Relaxed structures: Hg3Zn3Se4Te2

Biaxial strain was applied to Hg3Zn3Se4Te2 in the (0001) plane. Positive strain is tensile. Indices refer to the conventional cell of the ordered crystal (P3m1). The atoms and the rest of the lattice relaxed, so that the only stress is the imposed one.

Hg3Zn3Se4Te2 (P3m1), relaxed in r2SCAN (VASP):
{"group": "P3m1", "cell": {"a": 4.281, "c": 21.147}, "sites": [["Hg", "1a", 0, 0, 0.4949], ["Hg", "1b", "1/3", "2/3", 0.1584], ["Hg", "1c", "2/3", "1/3", 0.8387], ["Se", "1a", 0, 0, 0.8854], ["Se", "1b", "1/3", "2/3", 0.0327], ["Se", "1c", "2/3", "1/3", 0.206], ["Se", "1c", "2/3", "1/3", 0.7124], ["Te", "1a", 0, 0, 0.3637], ["Te", "1b", "1/3", "2/3", 0.5554], ["Zn", "1a", 0, 0, 0.001], ["Zn", "1b", "1/3", "2/3", 0.6806], ["Zn", "1c", "2/3", "1/3", 0.321]]}

Hg3Zn3Se4Te2 (P3m1), relaxed in SOGGA (VASP):
{"group": "P3m1", "cell": {"a": 4.237, "c": 20.879}, "sites": [["Hg", "1a", 0, 0, 0.4951], ["Hg", "1b", "1/3", "2/3", 0.1585], ["Hg", "1c", "2/3", "1/3", 0.8386], ["Se", "1a", 0, 0, 0.885], ["Se", "1b", "1/3", "2/3", 0.0324], ["Se", "1c", "2/3", "1/3", 0.2055], ["Se", "1c", "2/3", "1/3", 0.7121], ["Te", "1a", 0, 0, 0.3638], ["Te", "1b", "1/3", "2/3", 0.5554], ["Zn", "1a", 0, 0, 0.0014], ["Zn", "1b", "1/3", "2/3", 0.681], ["Zn", "1c", "2/3", "1/3", 0.3212]]}

Hg3Zn3Se4Te2 (P3m1), +1% biaxial strain in the (0001) plane, relaxed in r2SCAN (VASP):
{"group": "P3m1", "cell": {"a": 4.324, "c": 20.986}, "sites": [["Hg", "1a", 0, 0, 0.4956], ["Hg", "1b", "1/3", "2/3", 0.1591], ["Hg", "1c", "2/3", "1/3", 0.8396], ["Se", "1a", 0, 0, 0.8848], ["Se", "1b", "1/3", "2/3", 0.0321], ["Se", "1c", "2/3", "1/3", 0.2052], ["Se", "1c", "2/3", "1/3", 0.712], ["Te", "1a", 0, 0, 0.363], ["Te", "1b", "1/3", "2/3", 0.5548], ["Zn", "1a", 0, 0, 0.0014], ["Zn", "1b", "1/3", "2/3", 0.6811], ["Zn", "1c", "2/3", "1/3", 0.3213]]}

Hg3Zn3Se4Te2 (P3m1), +1% biaxial strain in the (0001) plane, relaxed in PBEsol (GPAW):
{"group": "P3m1", "cell": {"a": 4.291, "c": 20.801}, "sites": [["Hg", "1a", 0, 0, 0.4959], ["Hg", "1b", "1/3", "2/3", 0.1594], ["Hg", "1c", "2/3", "1/3", 0.8393], ["Se", "1a", 0, 0, 0.8845], ["Se", "1b", "1/3", "2/3", 0.032], ["Se", "1c", "2/3", "1/3", 0.2053], ["Se", "1c", "2/3", "1/3", 0.7114], ["Te", "1a", 0, 0, 0.3633], ["Te", "1b", "1/3", "2/3", 0.5546], ["Zn", "1a", 0, 0, 0.0015], ["Zn", "1b", "1/3", "2/3", 0.6809], ["Zn", "1c", "2/3", "1/3", 0.3219]]}

Hg3Zn3Se4Te2 (P3m1), +1% biaxial strain in the (0001) plane, relaxed in SOGGA (VASP):
{"group": "P3m1", "cell": {"a": 4.278, "c": 20.716}, "sites": [["Hg", "1a", 0, 0, 0.4959], ["Hg", "1b", "1/3", "2/3", 0.1592], ["Hg", "1c", "2/3", "1/3", 0.8395], ["Se", "1a", 0, 0, 0.8843], ["Se", "1b", "1/3", "2/3", 0.0319], ["Se", "1c", "2/3", "1/3", 0.2047], ["Se", "1c", "2/3", "1/3", 0.7117], ["Te", "1a", 0, 0, 0.3632], ["Te", "1b", "1/3", "2/3", 0.5547], ["Zn", "1a", 0, 0, 0.0017], ["Zn", "1b", "1/3", "2/3", 0.6815], ["Zn", "1c", "2/3", "1/3", 0.3215]]}

Hg3Zn3Se4Te2 (P3m1), +2% biaxial strain in the (0001) plane, relaxed in r2SCAN (VASP):
{"group": "P3m1", "cell": {"a": 4.367, "c": 20.833}, "sites": [["Hg", "1a", 0, 0, 0.4964], ["Hg", "1b", "1/3", "2/3", 0.1599], ["Hg", "1c", "2/3", "1/3", 0.8404], ["Se", "1a", 0, 0, 0.8843], ["Se", "1b", "1/3", "2/3", 0.0318], ["Se", "1c", "2/3", "1/3", 0.2045], ["Se", "1c", "2/3", "1/3", 0.7117], ["Te", "1a", 0, 0, 0.3624], ["Te", "1b", "1/3", "2/3", 0.5541], ["Zn", "1a", 0, 0, 0.0017], ["Zn", "1b", "1/3", "2/3", 0.6814], ["Zn", "1c", "2/3", "1/3", 0.3215]]}

Hg3Zn3Se4Te2 (P3m1), +2% biaxial strain in the (0001) plane, relaxed in PBEsol (GPAW):
{"group": "P3m1", "cell": {"a": 4.334, "c": 20.643}, "sites": [["Hg", "1a", 0, 0, 0.4967], ["Hg", "1b", "1/3", "2/3", 0.1601], ["Hg", "1c", "2/3", "1/3", 0.84], ["Se", "1a", 0, 0, 0.8838], ["Se", "1b", "1/3", "2/3", 0.0316], ["Se", "1c", "2/3", "1/3", 0.2047], ["Se", "1c", "2/3", "1/3", 0.711], ["Te", "1a", 0, 0, 0.3628], ["Te", "1b", "1/3", "2/3", 0.554], ["Zn", "1a", 0, 0, 0.0018], ["Zn", "1b", "1/3", "2/3", 0.6812], ["Zn", "1c", "2/3", "1/3", 0.3223]]}

Hg3Zn3Se4Te2 (P3m1), +2% biaxial strain in the (0001) plane, relaxed in SOGGA (VASP):
{"group": "P3m1", "cell": {"a": 4.321, "c": 20.556}, "sites": [["Hg", "1a", 0, 0, 0.4968], ["Hg", "1b", "1/3", "2/3", 0.16], ["Hg", "1c", "2/3", "1/3", 0.8403], ["Se", "1a", 0, 0, 0.8837], ["Se", "1b", "1/3", "2/3", 0.0314], ["Se", "1c", "2/3", "1/3", 0.2041], ["Se", "1c", "2/3", "1/3", 0.7112], ["Te", "1a", 0, 0, 0.3627], ["Te", "1b", "1/3", "2/3", 0.5541], ["Zn", "1a", 0, 0, 0.0019], ["Zn", "1b", "1/3", "2/3", 0.6818], ["Zn", "1c", "2/3", "1/3", 0.3219]]}

Hg3Zn3Se4Te2 (P3m1), +3% biaxial strain in the (0001) plane, relaxed in r2SCAN (VASP):
{"group": "P3m1", "cell": {"a": 4.41, "c": 20.686}, "sites": [["Hg", "1a", 0, 0, 0.4972], ["Hg", "1b", "1/3", "2/3", 0.1607], ["Hg", "1c", "2/3", "1/3", 0.8411], ["Se", "1a", 0, 0, 0.8836], ["Se", "1b", "1/3", "2/3", 0.0315], ["Se", "1c", "2/3", "1/3", 0.204], ["Se", "1c", "2/3", "1/3", 0.7112], ["Te", "1a", 0, 0, 0.3621], ["Te", "1b", "1/3", "2/3", 0.5534], ["Zn", "1a", 0, 0, 0.0018], ["Zn", "1b", "1/3", "2/3", 0.6814], ["Zn", "1c", "2/3", "1/3", 0.3219]]}

Hg3Zn3Se4Te2 (P3m1), +3% biaxial strain in the (0001) plane, relaxed in PBEsol (GPAW):
{"group": "P3m1", "cell": {"a": 4.376, "c": 20.494}, "sites": [["Hg", "1a", 0, 0, 0.4976], ["Hg", "1b", "1/3", "2/3", 0.1609], ["Hg", "1c", "2/3", "1/3", 0.8408], ["Se", "1a", 0, 0, 0.8832], ["Se", "1b", "1/3", "2/3", 0.0312], ["Se", "1c", "2/3", "1/3", 0.2041], ["Se", "1c", "2/3", "1/3", 0.7106], ["Te", "1a", 0, 0, 0.3623], ["Te", "1b", "1/3", "2/3", 0.5533], ["Zn", "1a", 0, 0, 0.002], ["Zn", "1b", "1/3", "2/3", 0.6815], ["Zn", "1c", "2/3", "1/3", 0.3226]]}

Hg3Zn3Se4Te2 (P3m1), +3% biaxial strain in the (0001) plane, relaxed in SOGGA (VASP):
{"group": "P3m1", "cell": {"a": 4.363, "c": 20.4}, "sites": [["Hg", "1a", 0, 0, 0.4976], ["Hg", "1b", "1/3", "2/3", 0.1608], ["Hg", "1c", "2/3", "1/3", 0.8411], ["Se", "1a", 0, 0, 0.883], ["Se", "1b", "1/3", "2/3", 0.031], ["Se", "1c", "2/3", "1/3", 0.2035], ["Se", "1c", "2/3", "1/3", 0.7108], ["Te", "1a", 0, 0, 0.3622], ["Te", "1b", "1/3", "2/3", 0.5534], ["Zn", "1a", 0, 0, 0.0022], ["Zn", "1b", "1/3", "2/3", 0.6821], ["Zn", "1c", "2/3", "1/3", 0.3223]]}

Hg3Zn3Se4Te2 (P3m1), +3% biaxial strain in the (0001) plane, other dimensions held, relaxed in r2SCAN (VASP):
{"group": "P3m1", "cell": {"a": 4.41, "c": 21.148}, "sites": [["Hg", "1a", 0, 0, 0.4964], ["Hg", "1b", "1/3", "2/3", 0.1599], ["Hg", "1c", "2/3", "1/3", 0.8403], ["Se", "1a", 0, 0, 0.8844], ["Se", "1b", "1/3", "2/3", 0.0325], ["Se", "1c", "2/3", "1/3", 0.2049], ["Se", "1c", "2/3", "1/3", 0.7121], ["Te", "1a", 0, 0, 0.3628], ["Te", "1b", "1/3", "2/3", 0.5538], ["Zn", "1a", 0, 0, 0.001], ["Zn", "1b", "1/3", "2/3", 0.6806], ["Zn", "1c", "2/3", "1/3", 0.3212]]}

Hg3Zn3Se4Te2 (P3m1), +3% biaxial strain in the (0001) plane, other dimensions held, relaxed in PBEsol (GPAW):
{"group": "P3m1", "cell": {"a": 4.376, "c": 20.963}, "sites": [["Hg", "1a", 0, 0, 0.4967], ["Hg", "1b", "1/3", "2/3", 0.1603], ["Hg", "1c", "2/3", "1/3", 0.8399], ["Se", "1a", 0, 0, 0.8839], ["Se", "1b", "1/3", "2/3", 0.0325], ["Se", "1c", "2/3", "1/3", 0.2052], ["Se", "1c", "2/3", "1/3", 0.7114], ["Te", "1a", 0, 0, 0.3632], ["Te", "1b", "1/3", "2/3", 0.5535], ["Zn", "1a", 0, 0, 0.0011], ["Zn", "1b", "1/3", "2/3", 0.6802], ["Zn", "1c", "2/3", "1/3", 0.3221]]}

Hg3Zn3Se4Te2 (P3m1), +3% biaxial strain in the (0001) plane, other dimensions held, relaxed in SOGGA (VASP):
{"group": "P3m1", "cell": {"a": 4.363, "c": 20.879}, "sites": [["Hg", "1a", 0, 0, 0.4966], ["Hg", "1b", "1/3", "2/3", 0.1602], ["Hg", "1c", "2/3", "1/3", 0.8402], ["Se", "1a", 0, 0, 0.8839], ["Se", "1b", "1/3", "2/3", 0.0324], ["Se", "1c", "2/3", "1/3", 0.2046], ["Se", "1c", "2/3", "1/3", 0.7117], ["Te", "1a", 0, 0, 0.3631], ["Te", "1b", "1/3", "2/3", 0.5535], ["Zn", "1a", 0, 0, 0.0014], ["Zn", "1b", "1/3", "2/3", 0.6807], ["Zn", "1c", "2/3", "1/3", 0.3217]]}
